Relaxed structures: ZrVAs2Cl2

In a sheet of ZrVAs2Cl2, every As atom was replaced by P or Sb. Each began in the structure of ZrVAs2Cl2, and the atoms and the in-plane lattice relaxed within its symmetry.

A sheet of ZrVAs2Cl2, relaxed in LDA (VASP):
6
Lattice="3.3569 0 0 0 5.9306 0 0 0 16.2604" pbc="T T F"
Cl 1.678 4.821 6.5
Cl 0 2.043 6.578
Zr 0 0.016 8.087
V 1.678 2.977 8.164
As 0 3.821 9.654
As 1.678 1.148 9.77

A sheet of ZrVP2Cl2, spin-polarized, relaxed in LDA (VASP):
6
Lattice="3.3678 0 0 0 5.9093 0 0 0 16.1998" pbc="T T F"
Cl 0 1.997 6.542
Cl 1.684 4.826 6.528
Zr 0 0.03 8.168
V 1.684 2.964 8.203
P 0 3.788 9.482
P 1.684 1.168 9.643

A sheet of ZrVSb2Cl2, relaxed in LDA (VASP):
6
Lattice="3.1861 0 0 0 5.521 0 0 0 16.3931" pbc="T T F"
Cl 1.593 4.556 6.251
Cl 0 1.964 6.473
V 1.593 2.862 7.961
Zr 0 5.498 7.967
Sb 0 3.531 10.177
Sb 1.593 0.913 10.316

A sheet of ZrVP2Cl2, held on the lattice of ZrVAs2Cl2, spin-polarized, relaxed in LDA (VASP):
6
Lattice="3.3574 0 0 0 5.9303 0 0 0 16.2604" pbc="T T F"
Cl 0 2.001 6.576
Cl 1.679 4.841 6.558
Zr 0 0.026 8.2
V 1.679 2.974 8.233
P 0 3.806 9.515
P 1.679 1.178 9.671
